Relaxed structures: BaAu3Si

In BaAu3Si, every Au atom was replaced by Cu, Zn or Ag. Each began in the structure of BaAu3Si, and the atoms and the lattice relaxed within its symmetry.

BaAu3Si (R3m), relaxed in BEEF-vdW (VASP):
{"group": "R3m", "cell": {"a": 6.932, "c": 8.804}, "sites": [["Au", "9b", 0.0474, 0.5237, 0.0263], ["Ba", "3a", 0, 0, 0.0006], ["Si", "3a", 0, 0, 0.5893]]}

BaAu3Si (R3m), relaxed in r2SCAN+SOC (our DFT code):
{"group": "R3m", "cell": {"a": 6.784, "c": 8.709}, "sites": [["Au", "9b", 0.0535, 0.5267, 0.025], ["Ba", "3a", 0, 0, 0.9993], ["Si", "3a", 0, 0, 0.5945]]}

BaAu3Si (R3m), relaxed in HSE12s (our DFT code):
{"group": "R3m", "cell": {"a": 6.825, "c": 8.704}, "sites": [["Au", "9b", 0.0526, 0.5263, 0.0251], ["Ba", "3a", 0, 0, 0.999], ["Si", "3a", 0, 0, 0.5943]]}

BaAu3Si (R3m), relaxed in HSE06 (our DFT code):
{"group": "R3m", "cell": {"a": 6.82, "c": 8.705}, "sites": [["Au", "9b", 0.0527, 0.5264, 0.0251], ["Ba", "3a", 0, 0, 0.999], ["Si", "3a", 0, 0, 0.5945]]}

BaAu3Si (R3m), relaxed in LDA (SIESTA):
{"group": "R3m", "cell": {"a": 6.737, "c": 8.417}, "sites": [["Au", "9b", 0.0502, 0.5251, 0.0249], ["Ba", "3a", 0, 0, 0.0017], ["Si", "3a", 0, 0, 0.5923]]}

BaCu3Si (R3m), unstable to distortion according to a learned potential, relaxed in PBEsol (our DFT code):
{"group": "R3m", "cell": {"a": 6.297, "c": 8.247}, "sites": [["Ba", "3a", 0, 0, 0.998], ["Cu", "9b", 0.0702, 0.5351, 0.0256], ["Si", "3a", 0, 0, 0.5938]]}

BaCu3Si (R3m), unstable to distortion according to a learned potential, relaxed in BEEF-vdW (VASP):
{"group": "R3m", "cell": {"a": 6.456, "c": 8.436}, "sites": [["Ba", "3a", 0, 0, 0.9973], ["Cu", "9b", 0.0678, 0.5339, 0.0262], ["Si", "3a", 0, 0, 0.5929]]}

BaCu3Si (R3m), unstable to distortion according to a learned potential, relaxed in r2SCAN+SOC (our DFT code):
{"group": "R3m", "cell": {"a": 6.331, "c": 8.413}, "sites": [["Ba", "3a", 0, 0, 0.9974], ["Cu", "9b", 0.0715, 0.5358, 0.0258], ["Si", "3a", 0, 0, 0.5937]]}

BaCu3Si (R3m), unstable to distortion according to a learned potential, relaxed in HSE12s (our DFT code):
{"group": "R3m", "cell": {"a": 6.432, "c": 8.431}, "sites": [["Ba", "3a", 0, 0, 0.9962], ["Cu", "9b", 0.0668, 0.5334, 0.0273], ["Si", "3a", 0, 0, 0.5907]]}

BaCu3Si (R3m), unstable to distortion according to a learned potential, relaxed in HSE06 (our DFT code):
{"group": "R3m", "cell": {"a": 6.407, "c": 8.415}, "sites": [["Ba", "3a", 0, 0, 0.9963], ["Cu", "9b", 0.0681, 0.5341, 0.0267], ["Si", "3a", 0, 0, 0.5923]]}

BaCu3Si (R3m), unstable to distortion according to a learned potential, relaxed in LDA (SIESTA):
{"group": "R3m", "cell": {"a": 6.234, "c": 8.144}, "sites": [["Ba", "3a", 0, 0, 0.9982], ["Cu", "9b", 0.0714, 0.5357, 0.0249], ["Si", "3a", 0, 0, 0.5958]]}

BaZn3Si (R3m), unstable to distortion according to a learned potential, relaxed in PBEsol (our DFT code):
{"group": "R3m", "cell": {"a": 6.566, "c": 8.905}, "sites": [["Ba", "3a", 0, 0, 0.9872], ["Si", "3a", 0, 0, 0.6108], ["Zn", "9b", 0.0787, 0.5393, 0.0236]]}

BaZn3Si (R3m), unstable to distortion according to a learned potential, relaxed in BEEF-vdW (VASP):
{"group": "R3m", "cell": {"a": 6.767, "c": 9.169}, "sites": [["Ba", "3a", 0, 0, 0.9872], ["Si", "3a", 0, 0, 0.6115], ["Zn", "9b", 0.0775, 0.5387, 0.0233]]}

BaZn3Si (R3m), unstable to distortion according to a learned potential, relaxed in r2SCAN+SOC (our DFT code):
{"group": "R3m", "cell": {"a": 6.618, "c": 9.104}, "sites": [["Ba", "3a", 0, 0, 0.9873], ["Si", "3a", 0, 0, 0.6112], ["Zn", "9b", 0.0809, 0.5404, 0.0234]]}

BaZn3Si (R3m), unstable to distortion according to a learned potential, relaxed in HSE12s (our DFT code):
{"group": "R3m", "cell": {"a": 6.754, "c": 9.086}, "sites": [["Ba", "3a", 0, 0, 0.9881], ["Si", "3a", 0, 0, 0.6154], ["Zn", "9b", 0.0795, 0.5398, 0.0218]]}

BaZn3Si (R3m), unstable to distortion according to a learned potential, relaxed in HSE06 (our DFT code):
{"group": "R3m", "cell": {"a": 6.723, "c": 9.081}, "sites": [["Ba", "3a", 0, 0, 0.9881], ["Si", "3a", 0, 0, 0.615], ["Zn", "9b", 0.0798, 0.5399, 0.0219]]}

BaZn3Si (R3m), unstable to distortion according to a learned potential, relaxed in LDA (SIESTA):
{"group": "R3m", "cell": {"a": 6.503, "c": 8.668}, "sites": [["Ba", "3a", 0, 0, 0.9904], ["Si", "3a", 0, 0, 0.611], ["Zn", "9b", 0.0784, 0.5392, 0.0224]]}

BaAg3Si (R3m), unstable to distortion according to a learned potential, relaxed in PBEsol (our DFT code):
{"group": "R3m", "cell": {"a": 6.852, "c": 8.476}, "sites": [["Ag", "9b", 0.0585, 0.5293, 0.0259], ["Ba", "3a", 0, 0, 0.9969], ["Si", "3a", 0, 0, 0.5942]]}

BaAg3Si (R3m), unstable to distortion according to a learned potential, relaxed in BEEF-vdW (VASP):
{"group": "R3m", "cell": {"a": 7.049, "c": 8.705}, "sites": [["Ag", "9b", 0.0567, 0.5284, 0.0263], ["Ba", "3a", 0, 0, 0.9957], ["Si", "3a", 0, 0, 0.5941]]}

BaAg3Si (R3m), unstable to distortion according to a learned potential, relaxed in r2SCAN+SOC (our DFT code):
{"group": "R3m", "cell": {"a": 6.897, "c": 8.681}, "sites": [["Ag", "9b", 0.0594, 0.5297, 0.0261], ["Ba", "3a", 0, 0, 0.9957], ["Si", "3a", 0, 0, 0.5948]]}

BaAg3Si (R3m), unstable to distortion according to a learned potential, relaxed in HSE12s (our DFT code):
{"group": "R3m", "cell": {"a": 6.974, "c": 8.68}, "sites": [["Ag", "9b", 0.0575, 0.5288, 0.0271], ["Ba", "3a", 0, 0, 0.994], ["Si", "3a", 0, 0, 0.5935]]}

BaAg3Si (R3m), unstable to distortion according to a learned potential, relaxed in HSE06 (our DFT code):
{"group": "R3m", "cell": {"a": 6.958, "c": 8.665}, "sites": [["Ag", "9b", 0.0578, 0.5289, 0.0268], ["Ba", "3a", 0, 0, 0.9944], ["Si", "3a", 0, 0, 0.594]]}

BaAg3Si (R3m), unstable to distortion according to a learned potential, relaxed in LDA (SIESTA):
{"group": "R3m", "cell": {"a": 6.797, "c": 8.368}, "sites": [["Ag", "9b", 0.058, 0.529, 0.0251], ["Ba", "3a", 0, 0, 0.9983], ["Si", "3a", 0, 0, 0.595]]}

BaZn3Si (R3m), held on the lattice of BaAu3Si, relaxed in r2SCAN (our DFT code):
{"group": "R3m", "cell": {"a": 6.802, "c": 8.736}, "sites": [["Ba", "3a", 0, 0, 0.991], ["Si", "3a", 0, 0, 0.6144], ["Zn", "9b", 0.0821, 0.5411, 0.0211]]}

BaZn3Si (R3m), held on the lattice of BaAu3Si, relaxed in PBEsol (our DFT code):
{"group": "R3m", "cell": {"a": 6.767, "c": 8.54}, "sites": [["Ba", "3a", 0, 0, 0.9907], ["Si", "3a", 0, 0, 0.6139], ["Zn", "9b", 0.0793, 0.5397, 0.0214]]}

BaZn3Si (R3m), held on the lattice of BaAu3Si, relaxed in BEEF-vdW (VASP):
{"group": "R3m", "cell": {"a": 6.932, "c": 8.804}, "sites": [["Ba", "3a", 0, 0, 0.9905], ["Si", "3a", 0, 0, 0.614], ["Zn", "9b", 0.0778, 0.5389, 0.0214]]}

BaZn3Si (R3m), held on the lattice of BaAu3Si, relaxed in r2SCAN+SOC (our DFT code):
{"group": "R3m", "cell": {"a": 6.784, "c": 8.708}, "sites": [["Ba", "3a", 0, 0, 0.9911], ["Si", "3a", 0, 0, 0.6143], ["Zn", "9b", 0.0819, 0.5409, 0.0211]]}

BaZn3Si (R3m), held on the lattice of BaAu3Si, relaxed in HSE12s (our DFT code):
{"group": "R3m", "cell": {"a": 6.825, "c": 8.704}, "sites": [["Ba", "3a", 0, 0, 0.9906], ["Si", "3a", 0, 0, 0.6173], ["Zn", "9b", 0.0793, 0.5397, 0.0203]]}

BaZn3Si (R3m), held on the lattice of BaAu3Si, relaxed in HSE06 (our DFT code):
{"group": "R3m", "cell": {"a": 6.82, "c": 8.706}, "sites": [["Ba", "3a", 0, 0, 0.9909], ["Si", "3a", 0, 0, 0.6174], ["Zn", "9b", 0.0799, 0.5399, 0.0201]]}

BaZn3Si (R3m), held on the lattice of BaAu3Si, relaxed in LDA (SIESTA):
{"group": "R3m", "cell": {"a": 6.737, "c": 8.419}, "sites": [["Ba", "3a", 0, 0, 0.9923], ["Si", "3a", 0, 0, 0.6142], ["Zn", "9b", 0.0792, 0.5396, 0.0207]]}
